Hexagonal Rb6FeO4 from first principles

The starting structure is that of Rb6CdO4 (P63mc), with Cd replaced by Fe.

Method
VASP relaxed the atoms and the lattice in PBE+U, with PBE PAW potentials (O, Fe_pv, Rb_sv), a 520 eV cutoff, Gaussian smearing of 0.05 eV, U = 5.3 eV on Fe d and 3×3×3 k-points along the computed cell's own vectors. r2SCAN was run once at that geometry, with no U, from the same starting spins. The spins are collinear and spin–orbit coupling is left out, so no moment has an orbital part. An atom's moment is the part within a sphere round it, so the atoms' moments needn't add up to the cell's. In a test, such moments on V to Ni lay typically 0.2 to 0.4 μB from measured ordered moments. In a test, a search of spin orders like the one below ended with antiparallel spins for three in four known antiferromagnets, and with parallel ones for seven in eight ferromagnets.

Computing times, on virtual CPUs of a shared Intel Xeon server
Method | k-points | Work | Runs | Total CPU time
PBE+U (VASP) | 3×3×3 | 1 cell of 22 atoms, relaxed | 10 | 4.8 h
r2SCAN (VASP) | 3×3×3 | 1 cell of 22 atoms, fixed geometry | 1 | 78 min
A total includes any relaxation, mostly from another method's geometry, and further runs for band edges, spin states, other properties or references, whose cells and meshes can differ.

A machine-learned potential finds that the relaxed structure, once disturbed, distorts and gains about 22 meV per atom or more. The PBE+U formation energy is against the pure elements, each relaxed by the same method but with no U on Fe. It includes the fitted corrections of Wang et al. (2021) that the Materials Project uses: −0.687 eV for each O and −2.256 eV for each Fe. In a test on known compounds, such values lay typically 0.05 eV per atom from measured enthalpies, and over 0.18 in one case of ten. It doesn't show whether the crystal is stable against other compounds.

Results
Net spin moment of the 22-atom cell: PBE+U gives 0.00 μB, r2SCAN gives 0.00 μB
Formation energy: PBE+U gives −1.278 eV/atom
Volume: PBE+U gives 26.02 Å³ per atom

In PBE+U the state given has antiparallel spins that cancel, and a gap at the computed k-points. Its spins started with sizes of 5 μB on Fe. The crystal was first relaxed from a start with parallel spins, and one other pattern of signs was then tried at that geometry. That lay 2 meV per atom of Fe below the first state, so it was relaxed in its turn and is the one given. The first had parallel spins, with a net moment of 10.00 μB for this cell. So small a difference leaves the true order open. The relaxation kept the symmetry of the atoms and their starting spins. Any distortions of under 0.02 Å were then averaged out.

Structure
The crystal is hexagonal (P63mc). Its 22-atom cell in JSON:
{"lattice_angstrom": [[9.8878, 0.0, 0.0], [-4.9439, 8.5631, 0.0], [0.0, 0.0, 6.7601]], "species": ["O", "O", "O", "O", "O", "O", "O", "O", "Fe", "Fe", "Rb", "Rb", "Rb", "Rb", "Rb", "Rb", "Rb", "Rb", "Rb", "Rb", "Rb", "Rb"], "fractional": [[0.6667, 0.3333, 0.8124], [0.3333, 0.6667, 0.3124], [0.2275, 0.455, 0.9187], [0.545, 0.7725, 0.9187], [0.7725, 0.545, 0.4187], [0.2275, 0.7725, 0.9187], [0.455, 0.2275, 0.4187], [0.7725, 0.2275, 0.4187], [0.6667, 0.3333, 0.5244], [0.3333, 0.6667, 0.0244], [0.4561, 0.9122, 0.6208], [0.0878, 0.5439, 0.6208], [0.5439, 0.0878, 0.1208], [0.4561, 0.5439, 0.6208], [0.9122, 0.4561, 0.1208], [0.5439, 0.4561, 0.1208], [0.8545, 0.709, 0.7562], [0.291, 0.1455, 0.7562], [0.1455, 0.291, 0.2562], [0.8545, 0.1455, 0.7562], [0.709, 0.8545, 0.2562], [0.1455, 0.8545, 0.2562]]}

Spin moments in μB, in the same order of atoms:
PBE+U: 0.14 −0.14 −0.14 −0.14 0.14 −0.14 0.14 0.14 4.14 −4.14 0.00 0.00 0.00 0.00 0.00 0.00 0.00 0.00 0.00 0.00 0.00 0.00
r2SCAN: 0.19 −0.19 −0.19 −0.19 0.19 −0.19 0.19 0.19 3.91 −3.91 0.00 0.00 0.00 0.00 0.00 0.00 0.01 0.01 −0.01 0.01 −0.01 −0.01